Relaxed structures: In5GaP4As2

In In5GaP4As2, one P atom in 8 (next to 4 In) was replaced by S, Ge or Sb. All runs used one cell of 24 atoms, in which the atoms and the lattice relaxed.

In5GaP4As2 (P-4m2), relaxed in r2SCAN (our DFT code):
{"group": "P-4m2", "cell": {"a": 4.163, "c": 17.76}, "sites": [["As", "2g", 0, 0.5, 0.5891], ["Ga", "1a", 0, 0, 0], ["In", "1c", 0.5, 0.5, 0.5], ["In", "2e", 0, 0, 0.3217], ["In", "2f", 0.5, 0.5, 0.1547], ["P", "2g", 0, 0.5, 0.2382], ["P", "2g", 0, 0.5, 0.9292]]}

In5GaP4As2 (P-4m2), relaxed in PBEsol (our DFT code):
{"group": "P-4m2", "cell": {"a": 4.147, "c": 17.674}, "sites": [["As", "2g", 0, 0.5, 0.5893], ["Ga", "1a", 0, 0, 0], ["In", "1c", 0.5, 0.5, 0.5], ["In", "2e", 0, 0, 0.3214], ["In", "2f", 0.5, 0.5, 0.1545], ["P", "2g", 0, 0.5, 0.2379], ["P", "2g", 0, 0.5, 0.9293]]}

In5GaP4As2 (P-4m2), relaxed in r2SCAN+rVV10 (our DFT code):
{"group": "P-4m2", "cell": {"a": 4.147, "c": 17.696}, "sites": [["As", "2g", 0, 0.5, 0.5891], ["Ga", "1a", 0, 0, 0], ["In", "1c", 0.5, 0.5, 0.5], ["In", "2e", 0, 0, 0.3217], ["In", "2f", 0.5, 0.5, 0.1546], ["P", "2g", 0, 0.5, 0.2382], ["P", "2g", 0, 0.5, 0.9293]]}

In5GaP4As2 (P-4m2), relaxed in LDA (CP2K):
{"group": "P-4m2", "cell": {"a": 4.12, "c": 17.561}, "sites": [["As", "2g", 0, 0.5, 0.5893], ["Ga", "1a", 0, 0, 0], ["In", "1c", 0.5, 0.5, 0.5], ["In", "2e", 0, 0, 0.3214], ["In", "2f", 0.5, 0.5, 0.1545], ["P", "2g", 0, 0.5, 0.238], ["P", "2g", 0, 0.5, 0.9293]]}

S substituting for P (next to 4 In) in In5GaP4As2 (P-4m2), 1 in 8, relaxed in r2SCAN (our DFT code):
24
Lattice="-4.1853 4.1964 0 -4.1853 -4.1964 0 4.1853 0 17.7484" pbc="T T T"
P -4.185 -2.098 1.235
P -4.185 2.098 1.235
In -2.093 -2.045 2.672
In -2.093 2.045 2.672
S -6.278 0 4.197
P -2.093 0 4.209
In -4.139 0 5.745
In -0.047 0 5.745
As -4.185 -2.098 7.297
As -4.185 2.098 7.297
In -2.093 -2.101 8.907
In -2.093 2.101 8.907
As -2.093 0 10.468
As 2.093 0 10.477
In -4.183 0 12.064
In -0.003 0 12.064
P 0 -2.098 13.533
P 0 2.098 13.533
In -2.093 -2.1 15.015
In -2.093 2.1 15.015
P -2.093 0 16.493
P 2.093 0 16.498
Ga -4.184 0 17.726
Ga -0.001 0 17.726

S substituting for P (next to 4 In) in In5GaP4As2 (P-4m2), 1 in 8, relaxed in PBEsol (our DFT code):
24
Lattice="-4.1669 4.1777 0 -4.1669 -4.1777 0 4.1669 0 17.6722" pbc="T T T"
P -4.167 -2.089 1.226
P -4.167 2.089 1.226
In -2.083 -2.038 2.662
In -2.083 2.038 2.662
S -6.25 0 4.177
P -2.083 0 4.187
In -4.122 0 5.714
In -0.045 0 5.714
As -4.167 -2.089 7.265
As -4.167 2.089 7.265
In -2.083 -2.089 8.867
In -2.083 2.089 8.867
As -2.083 0 10.428
As 2.083 0 10.432
In -4.166 0 12.017
In -0.001 0 12.017
P 0 -2.089 13.479
P 0 2.089 13.479
In -2.083 -2.09 14.951
In -2.083 2.09 14.951
P -2.083 0 16.425
P 2.083 0 16.426
Ga -4.168 0 17.651
Ga 0.001 0 17.651

S substituting for P (next to 4 In) in In5GaP4As2 (P-4m2), 1 in 8, relaxed in r2SCAN+rVV10 (our DFT code):
24
Lattice="-4.169 4.1813 0 -4.169 -4.1813 0 4.169 0 17.6654" pbc="T T T"
P -4.169 -2.091 1.227
P -4.169 2.091 1.227
In -2.085 -2.038 2.659
In -2.085 2.038 2.659
S -6.254 0 4.175
P -2.085 0 4.189
In -4.124 0 5.715
In -0.045 0 5.715
As -4.169 -2.091 7.261
As -4.169 2.091 7.261
In -2.085 -2.093 8.864
In -2.085 2.093 8.864
As -2.085 0 10.419
As 2.085 0 10.427
In -4.166 0 12.009
In -0.003 0 12.009
P 0 -2.091 13.471
P 0 2.091 13.471
In -2.085 -2.092 14.947
In -2.085 2.092 14.947
P -2.085 0 16.42
P 2.085 0 16.424
Ga -4.169 0 17.646
Ga 0 0 17.646

S substituting for P (next to 4 In) in In5GaP4As2 (P-4m2), 1 in 8, relaxed in LDA (CP2K):
24
Lattice="-4.1381 4.15 0 -4.1381 -4.15 0 4.1381 0 17.5586" pbc="T T T"
P -4.138 -2.075 1.219
P -4.138 2.075 1.219
In -2.069 -2.027 2.649
In -2.069 2.027 2.649
S -6.207 0 4.153
P -2.069 0 4.162
In -4.096 0 5.676
In -0.042 0 5.676
As -4.138 -2.075 7.218
As -4.138 2.075 7.218
In -2.069 -2.075 8.809
In -2.069 2.075 8.809
As -2.069 0 10.36
As 2.069 0 10.363
In -4.137 0 11.938
In -0.001 0 11.938
P 0 -2.075 13.391
P 0 2.075 13.391
In -2.069 -2.075 14.854
In -2.069 2.075 14.854
P -2.069 0 16.319
P 2.069 0 16.319
Ga -4.14 0 17.538
Ga 0.002 0 17.538

Ge substituting for P (next to 4 In) in In5GaP4As2 (P-4m2), 1 in 8, relaxed in r2SCAN (our DFT code):
24
Lattice="-4.1511 4.1453 0 -4.1511 -4.1453 0 4.1511 0 18.0623" pbc="T T T"
P -4.151 -2.073 1.215
P -4.151 2.073 1.215
In -2.076 -2.063 2.729
In -2.076 2.063 2.729
Ge -6.227 0 4.312
P -2.076 0 4.305
In -4.132 0 5.861
In -0.019 0 5.861
As -4.151 -2.073 7.484
As -4.151 2.073 7.484
In -2.076 -2.092 9.083
In -2.076 2.092 9.083
As -2.076 0 10.659
As 2.076 0 10.697
In -4.139 0 12.274
In -0.012 0 12.274
P 0 -2.073 13.761
P 0 2.073 13.761
In -2.076 -2.082 15.254
In -2.076 2.082 15.254
P -2.076 0 16.732
P 2.076 0 16.761
Ga -4.136 0 18.013
Ga -0.015 0 18.013

Ge substituting for P (next to 4 In) in In5GaP4As2 (P-4m2), 1 in 8, relaxed in PBEsol (our DFT code):
24
Lattice="-4.1402 4.1284 0 -4.1402 -4.1284 0 4.1402 0 17.957" pbc="T T T"
P -4.14 -2.064 1.212
P -4.14 2.064 1.212
In -2.07 -2.052 2.714
In -2.07 2.052 2.714
Ge -6.21 0 4.289
P -2.07 0 4.276
In -4.116 0 5.812
In -0.024 0 5.812
As -4.14 -2.064 7.432
As -4.14 2.064 7.432
In -2.07 -2.087 9.025
In -2.07 2.087 9.025
As -2.07 0 10.594
As 2.07 0 10.64
In -4.125 0 12.206
In -0.015 0 12.206
P 0 -2.064 13.687
P 0 2.064 13.687
In -2.07 -2.075 15.169
In -2.07 2.075 15.169
P -2.07 0 16.636
P 2.07 0 16.67
Ga -4.124 0 17.912
Ga -0.017 0 17.912

Ge substituting for P (next to 4 In) in In5GaP4As2 (P-4m2), 1 in 8, relaxed in r2SCAN+rVV10 (our DFT code):
24
Lattice="-4.1321 4.1282 0 -4.1321 -4.1282 0 4.1321 0 18.0057" pbc="T T T"
P -4.132 -2.064 1.21
P -4.132 2.064 1.21
In -2.066 -2.054 2.72
In -2.066 2.054 2.72
Ge -6.198 0 4.296
P -2.066 0 4.29
In -4.114 0 5.843
In -0.019 0 5.843
As -4.132 -2.064 7.46
As -4.132 2.064 7.46
In -2.066 -2.085 9.055
In -2.066 2.085 9.055
As -2.066 0 10.622
As 2.066 0 10.664
In -4.119 0 12.235
In -0.013 0 12.235
P 0 -2.064 13.718
P 0 2.064 13.718
In -2.066 -2.074 15.207
In -2.066 2.074 15.207
P -2.066 0 16.68
P 2.066 0 16.711
Ga -4.117 0 17.957
Ga -0.015 0 17.957

Ge substituting for P (next to 4 In) in In5GaP4As2 (P-4m2), 1 in 8, relaxed in LDA (CP2K):
24
Lattice="-4.114 4.1013 0 -4.114 -4.1013 0 4.114 0 17.819" pbc="T T T"
P -4.114 -2.051 1.21
P -4.114 2.051 1.21
In -2.057 -2.042 2.703
In -2.057 2.042 2.703
P -2.057 0 4.243
Ge -6.171 0 4.254
In -4.096 0 5.757
In -0.018 0 5.757
As -4.114 -2.051 7.367
As -4.114 2.051 7.367
In -2.057 -2.072 8.95
In -2.057 2.072 8.95
As -2.057 0 10.511
As 2.057 0 10.554
In -4.1 0 12.111
In -0.014 0 12.111
P 0 -2.051 13.582
P 0 2.051 13.582
In -2.057 -2.061 15.054
In -2.057 2.061 15.054
P -2.057 0 16.514
P 2.057 0 16.546
Ga -4.098 0 17.78
Ga -0.016 0 17.78

Sb substituting for P (next to 4 In) in In5GaP4As2 (P-4m2), 1 in 8, relaxed in r2SCAN (our DFT code):
24
Lattice="-4.2037 4.2015 0 -4.2037 -4.2015 0 4.2037 0 17.9003" pbc="T T T"
P -4.204 -2.101 1.166
P -4.204 2.101 1.166
In -2.102 -1.988 2.643
In -2.102 1.988 2.643
Sb -6.306 0 4.279
P -2.102 0 4.254
In -4.068 0 5.887
In -0.136 0 5.887
As -4.204 -2.101 7.459
As -4.204 2.101 7.459
In -2.102 -2.146 9.03
In -2.102 2.146 9.03
As -2.102 0 10.558
As 2.102 0 10.64
In -4.176 0 12.166
In -0.027 0 12.166
P 0 -2.101 13.636
P 0 2.101 13.636
In -2.102 -2.12 15.103
In -2.102 2.12 15.103
P -2.102 0 16.549
P 2.102 0 16.605
Ga -4.172 0 17.819
Ga -0.032 0 17.819

Sb substituting for P (next to 4 In) in In5GaP4As2 (P-4m2), 1 in 8, relaxed in PBEsol (our DFT code):
24
Lattice="-4.1878 4.1854 0 -4.1878 -4.1854 0 4.1878 0 17.8076" pbc="T T T"
P -4.188 -2.093 1.158
P -4.188 2.093 1.158
In -2.094 -1.979 2.625
In -2.094 1.979 2.625
P -2.094 0 4.225
Sb -6.282 0 4.255
In -4.048 0 5.851
In -0.14 0 5.851
As -4.188 -2.093 7.417
As -4.188 2.093 7.417
In -2.094 -2.143 8.984
In -2.094 2.143 8.984
As -2.094 0 10.499
As 2.094 0 10.594
In -4.156 0 12.109
In -0.032 0 12.109
P 0 -2.093 13.57
P 0 2.093 13.57
In -2.094 -2.114 15.029
In -2.094 2.114 15.029
P -2.094 0 16.461
P 2.094 0 16.525
Ga -4.154 0 17.727
Ga -0.034 0 17.727

Sb substituting for P (next to 4 In) in In5GaP4As2 (P-4m2), 1 in 8, relaxed in r2SCAN+rVV10 (our DFT code):
24
Lattice="-4.1873 4.1849 0 -4.1873 -4.1849 0 4.1873 0 17.8307" pbc="T T T"
P -4.187 -2.092 1.16
P -4.187 2.092 1.16
In -2.094 -1.98 2.631
In -2.094 1.98 2.631
P -2.094 0 4.235
Sb -6.281 0 4.264
In -4.05 0 5.864
In -0.137 0 5.864
As -4.187 -2.092 7.43
As -4.187 2.092 7.43
In -2.094 -2.141 8.995
In -2.094 2.141 8.995
As -2.094 0 10.512
As 2.094 0 10.603
In -4.157 0 12.119
In -0.031 0 12.119
P 0 -2.092 13.583
P 0 2.092 13.583
In -2.094 -2.113 15.046
In -2.094 2.113 15.046
P -2.094 0 16.484
P 2.094 0 16.545
Ga -4.154 0 17.75
Ga -0.033 0 17.75

Sb substituting for P (next to 4 In) in In5GaP4As2 (P-4m2), 1 in 8, relaxed in LDA (CP2K):
24
Lattice="-4.1593 4.1574 0 -4.1593 -4.1574 0 4.1593 0 17.6923" pbc="T T T"
P -4.159 -2.079 1.153
P -4.159 2.079 1.153
In -2.08 -1.968 2.611
In -2.08 1.968 2.611
Sb -6.239 0 4.227
P -2.08 0 4.199
In -4.024 0 5.811
In -0.135 0 5.811
As -4.159 -2.079 7.367
As -4.159 2.079 7.367
In -2.08 -2.128 8.924
In -2.08 2.128 8.924
As -2.08 0 10.431
As 2.08 0 10.524
In -4.128 0 12.03
In -0.032 0 12.03
P 0 -2.079 13.482
P 0 2.079 13.482
In -2.08 -2.1 14.931
In -2.08 2.1 14.931
P -2.08 0 16.356
P 2.08 0 16.418
Ga -4.126 0 17.614
Ga -0.033 0 17.614
